Relaxed structures: C24H14N2O2S2

In C24H14N2O2S2, every S atom was replaced by Se or Te. Each began in the structure of C24H14N2O2S2, and the atoms and the lattice relaxed within its symmetry.

C24H14N2O2S2 (P21/c), relaxed in HSE06+D3 (VASP):
{"group": "P2_1/c", "cell": {"a": 6.659, "b": 4.792, "c": 28.792, "beta": 92.13}, "sites": [["C", "4e", 0.0141, 0.2249, 0.1871], ["C", "4e", 0.0732, 0.0516, 0.1503], ["C", "4e", 0.1613, 0.2465, 0.7211], ["C", "4e", 0.2644, 0.5528, 0.6571], ["C", "4e", 0.2819, 0.6044, 0.0926], ["C", "4e", 0.2992, 0.0637, 0.3904], ["C", "4e", 0.3173, 0.7017, 0.457], ["C", "4e", 0.3777, 0.7389, 0.6279], ["C", "4e", 0.394, 0.5961, 0.9248], ["C", "4e", 0.397, 0.0766, 0.5671], ["C", "4e", 0.4127, 0.2384, 0.3641], ["C", "4e", 0.499, 0.6002, 0.4833], ["H", "4e", 0.0177, 0.514, 0.381], ["H", "4e", 0.1222, 0.6215, 0.0852], ["H", "4e", 0.1303, 0.6728, 0.8115], ["H", "4e", 0.1387, 0.0488, 0.3842], ["H", "4e", 0.1553, 0.1258, 0.7527], ["H", "4e", 0.1932, 0.1953, 0.0225], ["H", "4e", 0.3393, 0.1346, 0.8375], ["N", "4e", 0.3371, 0.2426, 0.032], ["O", "4e", 0.1435, 0.6234, 0.4628], ["S", "4e", 0.3692, 0.0697, 0.2086]]}

C24H14N2O2S2 (P21/c), relaxed in rVV10 (VASP):
{"group": "P2_1/c", "cell": {"a": 6.556, "b": 4.613, "c": 28.909, "beta": 92.66}, "sites": [["C", "4e", 0.017, 0.2249, 0.6898], ["C", "4e", 0.0737, 0.093, 0.1528], ["C", "4e", 0.1733, 0.1839, 0.7227], ["C", "4e", 0.2727, 0.5079, 0.658], ["C", "4e", 0.2846, 0.64, 0.0922], ["C", "4e", 0.2865, 0.0853, 0.3899], ["C", "4e", 0.3104, 0.7094, 0.4569], ["C", "4e", 0.385, 0.7014, 0.6285], ["C", "4e", 0.3859, 0.578, 0.9248], ["C", "4e", 0.3998, 0.0518, 0.5669], ["C", "4e", 0.4005, 0.2322, 0.8632], ["C", "4e", 0.4971, 0.6064, 0.4834], ["H", "4e", 0.0243, 0.5465, 0.3777], ["H", "4e", 0.122, 0.6661, 0.0841], ["H", "4e", 0.1226, 0.0657, 0.3835], ["H", "4e", 0.1322, 0.6237, 0.808], ["H", "4e", 0.1712, 0.0533, 0.7539], ["H", "4e", 0.1877, 0.2085, 0.0223], ["H", "4e", 0.3236, 0.1049, 0.8359], ["N", "4e", 0.3362, 0.2402, 0.5313], ["O", "4e", 0.1316, 0.6214, 0.4622], ["S", "4e", 0.3898, 0.1321, 0.2088]]}

C24H14N2O2S2 (P21/c), relaxed in r2SCAN+D3(BJ) (our DFT code):
{"group": "P2_1/c", "cell": {"a": 6.601, "b": 4.607, "c": 28.964, "beta": 92.27}, "sites": [["C", "4e", 0.0194, 0.233, 0.6885], ["C", "4e", 0.0764, 0.0857, 0.1519], ["C", "4e", 0.1725, 0.1928, 0.7212], ["C", "4e", 0.273, 0.5143, 0.657], ["C", "4e", 0.2868, 0.6355, 0.0919], ["C", "4e", 0.2903, 0.0809, 0.3906], ["C", "4e", 0.3126, 0.7065, 0.4572], ["C", "4e", 0.3853, 0.7067, 0.6277], ["C", "4e", 0.3878, 0.5813, 0.9252], ["C", "4e", 0.4011, 0.0548, 0.5666], ["C", "4e", 0.4031, 0.2368, 0.8642], ["C", "4e", 0.4972, 0.6054, 0.4835], ["H", "4e", 0.0197, 0.5392, 0.3783], ["H", "4e", 0.1263, 0.6603, 0.0842], ["H", "4e", 0.1279, 0.6324, 0.8093], ["H", "4e", 0.1287, 0.0608, 0.3844], ["H", "4e", 0.1696, 0.0634, 0.7522], ["H", "4e", 0.1929, 0.2101, 0.0221], ["H", "4e", 0.3278, 0.1095, 0.8372], ["N", "4e", 0.3388, 0.2407, 0.5313], ["O", "4e", 0.1381, 0.6198, 0.4627], ["S", "4e", 0.3859, 0.1237, 0.2074]]}

C24H14N2O2S2 (P21/c), relaxed in LDA (our DFT code):
{"group": "P2_1/c", "cell": {"a": 6.399, "b": 4.564, "c": 28.296, "beta": 92.67}, "sites": [["C", "4e", 0.0149, 0.2136, 0.6899], ["C", "4e", 0.0713, 0.1036, 0.1526], ["C", "4e", 0.1753, 0.1697, 0.7228], ["C", "4e", 0.2741, 0.0047, 0.1576], ["C", "4e", 0.2806, 0.0915, 0.3898], ["C", "4e", 0.2847, 0.649, 0.0918], ["C", "4e", 0.3068, 0.7104, 0.457], ["C", "4e", 0.382, 0.5738, 0.9249], ["C", "4e", 0.3871, 0.6909, 0.6281], ["C", "4e", 0.3959, 0.2229, 0.8633], ["C", "4e", 0.4006, 0.047, 0.5666], ["C", "4e", 0.497, 0.6082, 0.4834], ["H", "4e", 0.0302, 0.5534, 0.3786], ["H", "4e", 0.1119, 0.0689, 0.3829], ["H", "4e", 0.1175, 0.679, 0.0832], ["H", "4e", 0.1387, 0.6106, 0.8076], ["H", "4e", 0.1739, 0.0349, 0.7547], ["H", "4e", 0.1812, 0.2075, 0.0225], ["H", "4e", 0.3169, 0.0918, 0.8353], ["N", "4e", 0.3351, 0.238, 0.5313], ["O", "4e", 0.1271, 0.6197, 0.4625], ["S", "4e", 0.394, 0.148, 0.2083]]}

C24H14N2O2Se2 (P21/c), relaxed in rVV10 (VASP):
{"group": "P2_1/c", "cell": {"a": 6.527, "b": 4.563, "c": 30.103, "beta": 92.42}, "sites": [["C", "4e", 0.0106, 0.2283, 0.6857], ["C", "4e", 0.0753, 0.0906, 0.1502], ["C", "4e", 0.1563, 0.1721, 0.7188], ["C", "4e", 0.2749, 0.5086, 0.654], ["C", "4e", 0.2846, 0.0793, 0.393], ["C", "4e", 0.2855, 0.6443, 0.0896], ["C", "4e", 0.3095, 0.7055, 0.458], ["C", "4e", 0.3847, 0.5803, 0.927], ["C", "4e", 0.3864, 0.7011, 0.625], ["C", "4e", 0.3987, 0.2376, 0.867], ["C", "4e", 0.4006, 0.0494, 0.5649], ["C", "4e", 0.4968, 0.6066, 0.4839], ["H", "4e", 0.0233, 0.5421, 0.379], ["H", "4e", 0.1205, 0.0552, 0.3867], ["H", "4e", 0.1229, 0.675, 0.0816], ["H", "4e", 0.14, 0.0389, 0.7483], ["H", "4e", 0.1434, 0.6363, 0.8135], ["H", "4e", 0.1873, 0.2134, 0.0217], ["H", "4e", 0.321, 0.1153, 0.8401], ["N", "4e", 0.3366, 0.2356, 0.5303], ["O", "4e", 0.1304, 0.6137, 0.4629], ["Se", "4e", 0.4065, 0.1442, 0.2073]]}

C24H14N2O2Se2 (P21/c), relaxed in r2SCAN+D3(BJ) (our DFT code):
{"group": "P2_1/c", "cell": {"a": 6.552, "b": 4.527, "c": 30.553, "beta": 92.53}, "sites": [["C", "4e", 0.0136, 0.2471, 0.1845], ["C", "4e", 0.0795, 0.0738, 0.1491], ["C", "4e", 0.1563, 0.2083, 0.7177], ["C", "4e", 0.2767, 0.5277, 0.6533], ["C", "4e", 0.2858, 0.0659, 0.3934], ["C", "4e", 0.2892, 0.6351, 0.0892], ["C", "4e", 0.3101, 0.6986, 0.4581], ["C", "4e", 0.3845, 0.5889, 0.9273], ["C", "4e", 0.3888, 0.7154, 0.6244], ["C", "4e", 0.3987, 0.2471, 0.3676], ["C", "4e", 0.4034, 0.0553, 0.5645], ["C", "4e", 0.4962, 0.6049, 0.484], ["H", "4e", 0.0163, 0.5319, 0.38], ["H", "4e", 0.1234, 0.0401, 0.387], ["H", "4e", 0.128, 0.6657, 0.0815], ["H", "4e", 0.1382, 0.6588, 0.8148], ["H", "4e", 0.1393, 0.0822, 0.7473], ["H", "4e", 0.1926, 0.2153, 0.0212], ["H", "4e", 0.3223, 0.133, 0.8409], ["N", "4e", 0.3399, 0.2357, 0.5299], ["O", "4e", 0.135, 0.6063, 0.463], ["Se", "4e", 0.4006, 0.1082, 0.2064]]}

C24H14N2O2Se2 (P21/c), relaxed in LDA (our DFT code):
{"group": "P2_1/c", "cell": {"a": 6.38, "b": 4.562, "c": 29.115, "beta": 92.59}, "sites": [["C", "4e", 0.0096, 0.221, 0.6859], ["C", "4e", 0.0739, 0.0979, 0.1499], ["C", "4e", 0.1598, 0.1625, 0.7194], ["C", "4e", 0.277, 0.0018, 0.1541], ["C", "4e", 0.278, 0.0867, 0.3925], ["C", "4e", 0.2864, 0.6499, 0.0895], ["C", "4e", 0.3056, 0.708, 0.4581], ["C", "4e", 0.3804, 0.5761, 0.9268], ["C", "4e", 0.3895, 0.6925, 0.6251], ["C", "4e", 0.3931, 0.228, 0.8665], ["C", "4e", 0.4018, 0.0469, 0.5649], ["C", "4e", 0.4967, 0.608, 0.4838], ["H", "4e", 0.0275, 0.5456, 0.3804], ["H", "4e", 0.1091, 0.0613, 0.3857], ["H", "4e", 0.1191, 0.6825, 0.081], ["H", "4e", 0.1442, 0.0257, 0.7498], ["H", "4e", 0.1487, 0.628, 0.8132], ["H", "4e", 0.1809, 0.2092, 0.0221], ["H", "4e", 0.3132, 0.1008, 0.839], ["N", "4e", 0.3355, 0.2368, 0.5305], ["O", "4e", 0.1258, 0.6158, 0.4634], ["Se", "4e", 0.4095, 0.1575, 0.2074]]}

C24H14N2O2Te2 (P21/c), relaxed in rVV10 (VASP) (doubtful: two programs disagree under rVV10):
{"group": "P2_1/c", "cell": {"a": 6.515, "b": 4.493, "c": 32.15, "beta": 92.56}, "sites": [["C", "4e", 0.0088, 0.2471, 0.6789], ["C", "4e", 0.0845, 0.0795, 0.1455], ["C", "4e", 0.138, 0.1852, 0.7126], ["C", "4e", 0.2783, 0.0664, 0.3978], ["C", "4e", 0.284, 0.5216, 0.6486], ["C", "4e", 0.2913, 0.643, 0.0861], ["C", "4e", 0.3069, 0.6987, 0.46], ["C", "4e", 0.3802, 0.5869, 0.9303], ["C", "4e", 0.3913, 0.2481, 0.3727], ["C", "4e", 0.3936, 0.7092, 0.6201], ["C", "4e", 0.4049, 0.0504, 0.5622], ["C", "4e", 0.4956, 0.6059, 0.4846], ["H", "4e", 0.0124, 0.5361, 0.3825], ["H", "4e", 0.1006, 0.0527, 0.7396], ["H", "4e", 0.114, 0.0378, 0.3919], ["H", "4e", 0.1285, 0.6781, 0.0788], ["H", "4e", 0.1481, 0.6609, 0.8227], ["H", "4e", 0.189, 0.2181, 0.021], ["H", "4e", 0.3121, 0.1356, 0.8469], ["N", "4e", 0.339, 0.2322, 0.529], ["O", "4e", 0.1283, 0.6025, 0.4647], ["Te", "4e", 0.4279, 0.1344, 0.2051]]}

C24H14N2O2Te2 (P21/c), relaxed in r2SCAN+D3(BJ) (our DFT code) (doubtful: two programs disagree under rVV10):
{"group": "P2_1/c", "cell": {"a": 6.558, "b": 4.521, "c": 32.085, "beta": 92.71}, "sites": [["C", "4e", 0.0152, 0.2379, 0.1773], ["C", "4e", 0.0906, 0.0664, 0.1441], ["C", "4e", 0.1428, 0.2023, 0.7109], ["C", "4e", 0.2793, 0.0601, 0.3982], ["C", "4e", 0.2879, 0.5333, 0.6478], ["C", "4e", 0.2955, 0.6337, 0.0858], ["C", "4e", 0.308, 0.6952, 0.4601], ["C", "4e", 0.3802, 0.5922, 0.9305], ["C", "4e", 0.3906, 0.2406, 0.3733], ["C", "4e", 0.3969, 0.719, 0.6195], ["C", "4e", 0.4077, 0.0565, 0.562], ["C", "4e", 0.4952, 0.6043, 0.4847], ["H", "4e", 0.0042, 0.5234, 0.3839], ["H", "4e", 0.1056, 0.0713, 0.7377], ["H", "4e", 0.117, 0.0319, 0.3923], ["H", "4e", 0.1342, 0.6658, 0.0787], ["H", "4e", 0.1394, 0.6763, 0.8245], ["H", "4e", 0.1946, 0.2168, 0.0207], ["H", "4e", 0.3122, 0.1427, 0.8478], ["N", "4e", 0.3423, 0.2352, 0.5289], ["O", "4e", 0.1337, 0.6012, 0.4649], ["Te", "4e", 0.4255, 0.1176, 0.2038]]}

C24H14N2O2Te2 (P21/c), relaxed in LDA (our DFT code):
{"group": "P2_1/c", "cell": {"a": 6.376, "b": 4.479, "c": 31.082, "beta": 92.98}, "sites": [["C", "4e", 0.01, 0.2338, 0.679], ["C", "4e", 0.0848, 0.0911, 0.1452], ["C", "4e", 0.1438, 0.168, 0.7132], ["C", "4e", 0.2709, 0.0781, 0.3973], ["C", "4e", 0.2877, 0.507, 0.6488], ["C", "4e", 0.2931, 0.6519, 0.086], ["C", "4e", 0.3028, 0.7037, 0.4601], ["C", "4e", 0.3753, 0.5791, 0.9302], ["C", "4e", 0.3846, 0.2379, 0.8721], ["C", "4e", 0.3978, 0.6967, 0.6202], ["C", "4e", 0.4067, 0.0449, 0.5621], ["C", "4e", 0.4953, 0.6082, 0.4846], ["H", "4e", 0.0151, 0.5427, 0.3839], ["H", "4e", 0.1019, 0.0486, 0.391], ["H", "4e", 0.1072, 0.0312, 0.741], ["H", "4e", 0.1257, 0.6885, 0.0782], ["H", "4e", 0.1514, 0.6469, 0.8226], ["H", "4e", 0.1833, 0.2143, 0.0211], ["H", "4e", 0.303, 0.116, 0.8456], ["N", "4e", 0.3385, 0.2319, 0.5291], ["O", "4e", 0.1237, 0.607, 0.465], ["Te", "4e", 0.4333, 0.1546, 0.2054]]}
